Relaxed structures: Ti3Pt4

A uniaxial stress strained Ti3Pt4 along [100]. Positive strain is tensile. The atoms and the rest of the lattice relaxed, so that the only stress is the imposed one.

Ti3Pt4 (I4/mmm), relaxed in BEEF-vdW (VASP):
{"group": "I4/mmm", "cell": {"a": 3.358, "c": 20.233}, "sites": [["Pt", "4e", 0, 0, 0.1521], ["Pt", "4e", 0, 0, 0.4323], ["Ti", "2a", 0, 0, 0], ["Ti", "4e", 0, 0, 0.2947]]}

Ti3Pt4 (I4/mmm), relaxed in HSE06 (our DFT code):
{"group": "I4/mmm", "cell": {"a": 3.34, "c": 19.864}, "sites": [["Pt", "4e", 0, 0, 0.152], ["Pt", "4e", 0, 0, 0.4319], ["Ti", "2a", 0, 0, 0], ["Ti", "4e", 0, 0, 0.2978]]}

Ti3Pt4 (I4/mmm), relaxed in HSEsol (our DFT code):
{"group": "I4/mmm", "cell": {"a": 3.313, "c": 19.718}, "sites": [["Pt", "4e", 0, 0, 0.1517], ["Pt", "4e", 0, 0, 0.4318], ["Ti", "2a", 0, 0, 0], ["Ti", "4e", 0, 0, 0.2975]]}

Ti3Pt4 (I4/mmm), -1.6% uniaxial strain along [100], relaxed in r2SCAN (our DFT code):
{"group": "Immm", "cell": {"a": 3.292, "b": 3.382, "c": 19.963}, "sites": [["Pt", "4i", 0, 0, 0.1517], ["Pt", "4i", 0, 0, 0.4321], ["Ti", "2a", 0, 0, 0], ["Ti", "4i", 0, 0, 0.2966]]}

Ti3Pt4 (I4/mmm), -1.6% uniaxial strain along [100], relaxed in PBEsol (our DFT code):
{"group": "Immm", "cell": {"a": 3.262, "b": 3.356, "c": 19.852}, "sites": [["Pt", "4i", 0, 0, 0.1511], ["Pt", "4i", 0, 0, 0.432], ["Ti", "2a", 0, 0, 0], ["Ti", "4i", 0, 0, 0.2952]]}

Ti3Pt4 (I4/mmm), -1.6% uniaxial strain along [100], relaxed in BEEF-vdW (VASP):
{"group": "Immm", "cell": {"a": 3.304, "b": 3.398, "c": 20.28}, "sites": [["Pt", "4i", 0, 0, 0.1521], ["Pt", "4i", 0, 0, 0.4324], ["Ti", "2a", 0, 0, 0], ["Ti", "4i", 0, 0, 0.2945]]}

Ti3Pt4 (I4/mmm), -1.6% uniaxial strain along [100], relaxed in HSE06 (our DFT code):
{"group": "Immm", "cell": {"a": 3.286, "b": 3.371, "c": 19.932}, "sites": [["Pt", "4i", 0, 0, 0.1519], ["Pt", "4i", 0, 0, 0.432], ["Ti", "2a", 0, 0, 0], ["Ti", "4i", 0, 0, 0.2976]]}

Ti3Pt4 (I4/mmm), -1.6% uniaxial strain along [100], relaxed in HSEsol (our DFT code):
{"group": "Immm", "cell": {"a": 3.259, "b": 3.346, "c": 19.78}, "sites": [["Pt", "4i", 0, 0, 0.1516], ["Pt", "4i", 0, 0, 0.4319], ["Ti", "2a", 0, 0, 0], ["Ti", "4i", 0, 0, 0.2974]]}

Ti3Pt4 (I4/mmm), -0.8% uniaxial strain along [100], relaxed in r2SCAN (our DFT code):
{"group": "Immm", "cell": {"a": 3.318, "b": 3.364, "c": 19.936}, "sites": [["Pt", "4i", 0, 0, 0.1517], ["Pt", "4i", 0, 0, 0.4321], ["Ti", "2a", 0, 0, 0], ["Ti", "4i", 0, 0, 0.2967]]}

Ti3Pt4 (I4/mmm), -0.8% uniaxial strain along [100], relaxed in PBEsol (our DFT code):
{"group": "Immm", "cell": {"a": 3.288, "b": 3.336, "c": 19.83}, "sites": [["Pt", "4i", 0, 0, 0.1511], ["Pt", "4i", 0, 0, 0.432], ["Ti", "2a", 0, 0, 0], ["Ti", "4i", 0, 0, 0.2953]]}

Ti3Pt4 (I4/mmm), -0.8% uniaxial strain along [100], relaxed in BEEF-vdW (VASP):
{"group": "Immm", "cell": {"a": 3.331, "b": 3.378, "c": 20.253}, "sites": [["Pt", "4i", 0, 0, 0.1521], ["Pt", "4i", 0, 0, 0.4323], ["Ti", "2a", 0, 0, 0], ["Ti", "4i", 0, 0, 0.2946]]}

Ti3Pt4 (I4/mmm), -0.8% uniaxial strain along [100], relaxed in HSE06 (our DFT code):
{"group": "Immm", "cell": {"a": 3.313, "b": 3.355, "c": 19.898}, "sites": [["Pt", "4i", 0, 0, 0.152], ["Pt", "4i", 0, 0, 0.4319], ["Ti", "2a", 0, 0, 0], ["Ti", "4i", 0, 0, 0.2977]]}

Ti3Pt4 (I4/mmm), -0.8% uniaxial strain along [100], relaxed in HSEsol (our DFT code):
{"group": "Immm", "cell": {"a": 3.286, "b": 3.329, "c": 19.75}, "sites": [["Pt", "4i", 0, 0, 0.1516], ["Pt", "4i", 0, 0, 0.4319], ["Ti", "2a", 0, 0, 0], ["Ti", "4i", 0, 0, 0.2975]]}

Ti3Pt4 (I4/mmm), +0.8% uniaxial strain along [100], relaxed in r2SCAN (our DFT code):
{"group": "Immm", "cell": {"a": 3.326, "b": 3.372, "c": 19.892}, "sites": [["Pt", "4i", 0, 0, 0.1518], ["Pt", "4i", 0, 0, 0.432], ["Ti", "2a", 0, 0, 0], ["Ti", "4i", 0, 0, 0.2968]]}

Ti3Pt4 (I4/mmm), +0.8% uniaxial strain along [100], relaxed in PBEsol (our DFT code):
{"group": "Immm", "cell": {"a": 3.293, "b": 3.341, "c": 19.801}, "sites": [["Pt", "4i", 0, 0, 0.1511], ["Pt", "4i", 0, 0, 0.4319], ["Ti", "2a", 0, 0, 0], ["Ti", "4i", 0, 0, 0.2954]]}

Ti3Pt4 (I4/mmm), +0.8% uniaxial strain along [100], relaxed in BEEF-vdW (VASP):
{"group": "Immm", "cell": {"a": 3.337, "b": 3.385, "c": 20.216}, "sites": [["Pt", "4i", 0, 0, 0.1521], ["Pt", "4i", 0, 0, 0.4323], ["Ti", "2a", 0, 0, 0], ["Ti", "4i", 0, 0, 0.2947]]}

Ti3Pt4 (I4/mmm), +0.8% uniaxial strain along [100], relaxed in HSE06 (our DFT code):
{"group": "Immm", "cell": {"a": 3.324, "b": 3.367, "c": 19.832}, "sites": [["Pt", "4i", 0, 0, 0.1521], ["Pt", "4i", 0, 0, 0.4318], ["Ti", "2a", 0, 0, 0], ["Ti", "4i", 0, 0, 0.2978]]}

Ti3Pt4 (I4/mmm), +0.8% uniaxial strain along [100], relaxed in HSEsol (our DFT code):
{"group": "Immm", "cell": {"a": 3.296, "b": 3.339, "c": 19.691}, "sites": [["Pt", "4i", 0, 0, 0.1517], ["Pt", "4i", 0, 0, 0.4317], ["Ti", "2a", 0, 0, 0], ["Ti", "4i", 0, 0, 0.2976]]}

Ti3Pt4 (I4/mmm), +1.6% uniaxial strain along [100], relaxed in r2SCAN (our DFT code):
{"group": "Immm", "cell": {"a": 3.308, "b": 3.399, "c": 19.87}, "sites": [["Pt", "4i", 0, 0, 0.1518], ["Pt", "4i", 0, 0, 0.4319], ["Ti", "2a", 0, 0, 0], ["Ti", "4i", 0, 0, 0.2968]]}

Ti3Pt4 (I4/mmm), +1.6% uniaxial strain along [100], relaxed in PBEsol (our DFT code):
{"group": "Immm", "cell": {"a": 3.27, "b": 3.368, "c": 19.794}, "sites": [["Pt", "4i", 0, 0, 0.1511], ["Pt", "4i", 0, 0, 0.4319], ["Ti", "2a", 0, 0, 0], ["Ti", "4i", 0, 0, 0.2954]]}

Ti3Pt4 (I4/mmm), +1.6% uniaxial strain along [100], relaxed in BEEF-vdW (VASP):
{"group": "Immm", "cell": {"a": 3.316, "b": 3.412, "c": 20.202}, "sites": [["Pt", "4i", 0, 0, 0.1521], ["Pt", "4i", 0, 0, 0.4322], ["Ti", "2a", 0, 0, 0], ["Ti", "4i", 0, 0, 0.2948]]}

Ti3Pt4 (I4/mmm), +1.6% uniaxial strain along [100], relaxed in HSE06 (our DFT code):
{"group": "Immm", "cell": {"a": 3.307, "b": 3.393, "c": 19.805}, "sites": [["Pt", "4i", 0, 0, 0.1521], ["Pt", "4i", 0, 0, 0.4317], ["Ti", "2a", 0, 0, 0], ["Ti", "4i", 0, 0, 0.2979]]}

Ti3Pt4 (I4/mmm), +1.6% uniaxial strain along [100], relaxed in HSEsol (our DFT code):
{"group": "Immm", "cell": {"a": 3.278, "b": 3.365, "c": 19.667}, "sites": [["Pt", "4i", 0, 0, 0.1517], ["Pt", "4i", 0, 0, 0.4317], ["Ti", "2a", 0, 0, 0], ["Ti", "4i", 0, 0, 0.2976]]}

Ti3Pt4 (I4/mmm), +1.6% uniaxial strain along [100], other dimensions held, relaxed in r2SCAN (our DFT code):
{"group": "Immm", "cell": {"a": 3.345, "b": 3.399, "c": 19.913}, "sites": [["Pt", "4i", 0, 0, 0.1519], ["Pt", "4i", 0, 0, 0.432], ["Ti", "2a", 0, 0, 0], ["Ti", "4i", 0, 0, 0.2973]]}

Ti3Pt4 (I4/mmm), +1.6% uniaxial strain along [100], other dimensions held, relaxed in PBEsol (our DFT code):
{"group": "Immm", "cell": {"a": 3.315, "b": 3.368, "c": 19.814}, "sites": [["Pt", "4i", 0, 0, 0.1512], ["Pt", "4i", 0, 0, 0.4319], ["Ti", "2a", 0, 0, 0], ["Ti", "4i", 0, 0, 0.2959]]}

Ti3Pt4 (I4/mmm), +1.6% uniaxial strain along [100], other dimensions held, relaxed in BEEF-vdW (VASP):
{"group": "Immm", "cell": {"a": 3.358, "b": 3.412, "c": 20.233}, "sites": [["Pt", "4i", 0, 0, 0.1523], ["Pt", "4i", 0, 0, 0.4323], ["Ti", "2a", 0, 0, 0], ["Ti", "4i", 0, 0, 0.2952]]}

Ti3Pt4 (I4/mmm), +1.6% uniaxial strain along [100], other dimensions held, relaxed in HSE06 (our DFT code):
{"group": "Immm", "cell": {"a": 3.34, "b": 3.393, "c": 19.863}, "sites": [["Pt", "4i", 0, 0, 0.1522], ["Pt", "4i", 0, 0, 0.4317], ["Ti", "2a", 0, 0, 0], ["Ti", "4i", 0, 0, 0.2983]]}

Ti3Pt4 (I4/mmm), +1.6% uniaxial strain along [100], other dimensions held, relaxed in HSEsol (our DFT code):
{"group": "Immm", "cell": {"a": 3.312, "b": 3.365, "c": 19.721}, "sites": [["Pt", "4i", 0, 0, 0.1519], ["Pt", "4i", 0, 0, 0.4317], ["Ti", "2a", 0, 0, 0], ["Ti", "4i", 0, 0, 0.298]]}
